Relaxed structures: BiRuO3

Shear strain was applied to BiRuO3 between [0001] and [1-100]. The strain is the decrease of the right angle between them, in hundredths of a radian. Only the atoms relaxed in the strained cells.

BiRuO3 (R3c), relaxed in r2SCAN (VASP):
{"group": "R3c", "cell": {"a": 5.748, "c": 12.729}, "sites": [["Bi", "6a", 0, 0, 0.0188], ["O", "18b", 0.0314, 0.4228, 0.0431], ["Ru", "6a", 0, 0, 0.2751]]}

BiRuO3 (R3c), +2.25% shear strain between [0001] and [1-100], relaxed in r2SCAN (VASP):
{"group": "Cc", "cell": {"a": 9.181, "b": 5.747, "c": 5.328, "beta": 120.3}, "sites": [["Bi", "4a", 0.2313, 0.2496, 0.5194], ["O", "4a", 0.2226, 0.1582, 0.0732], ["O", "4a", 0.4027, 0.478, 0.9337], ["O", "4a", 0.4958, 0.0705, 0.6226], ["Ru", "4a", 0.4745, 0.2501, 0.2743]]}

BiRuO3 (R3c), +2.25% shear strain between [0001] and [1-100], relaxed in PBEsol (VASP):
{"group": "Cc", "cell": {"a": 8.984, "b": 5.735, "c": 5.242, "beta": 119.21}, "sites": [["Bi", "4a", 0.2254, 0.2497, 0.526], ["O", "4a", 0.2245, 0.1592, 0.0734], ["O", "4a", 0.4039, 0.4797, 0.9327], ["O", "4a", 0.4961, 0.0711, 0.6196], ["Ru", "4a", 0.4772, 0.25, 0.2714]]}

BiRuO3 (R3c), +4.5% shear strain between [0001] and [1-100], relaxed in r2SCAN (VASP):
{"group": "Cc", "cell": {"a": 9.252, "b": 5.747, "c": 5.269, "beta": 120.0}, "sites": [["Bi", "4a", 0.2313, 0.2493, 0.52], ["O", "4a", 0.2226, 0.1593, 0.0716], ["O", "4a", 0.4028, 0.4787, 0.9329], ["O", "4a", 0.4962, 0.0708, 0.625], ["Ru", "4a", 0.4741, 0.2502, 0.2736]]}

BiRuO3 (R3c), +4.5% shear strain between [0001] and [1-100], relaxed in PBEsol (VASP):
{"group": "Cc", "cell": {"a": 9.054, "b": 5.735, "c": 5.184, "beta": 118.9}, "sites": [["Bi", "4a", 0.2256, 0.2494, 0.527], ["O", "4a", 0.2243, 0.1603, 0.0718], ["O", "4a", 0.4038, 0.4806, 0.9319], ["O", "4a", 0.4964, 0.0713, 0.6219], ["Ru", "4a", 0.4767, 0.2501, 0.2705]]}

BiRuO3 (R3c), +6.75% shear strain between [0001] and [1-100], relaxed in r2SCAN (VASP):
{"group": "Cc", "cell": {"a": 9.323, "b": 5.747, "c": 5.21, "beta": 119.7}, "sites": [["Bi", "4a", 0.2311, 0.2492, 0.5206], ["O", "4a", 0.2225, 0.1602, 0.0698], ["O", "4a", 0.4028, 0.4795, 0.9321], ["O", "4a", 0.4969, 0.071, 0.6277], ["Ru", "4a", 0.4737, 0.2503, 0.2729]]}

BiRuO3 (R3c), +6.75% shear strain between [0001] and [1-100], relaxed in PBEsol (VASP):
{"group": "Cc", "cell": {"a": 9.124, "b": 5.735, "c": 5.125, "beta": 118.6}, "sites": [["Bi", "4a", 0.2257, 0.2494, 0.5281], ["O", "4a", 0.2242, 0.1611, 0.07], ["O", "4a", 0.4037, 0.4814, 0.9311], ["O", "4a", 0.497, 0.0714, 0.6243], ["Ru", "4a", 0.4762, 0.2501, 0.2696]]}
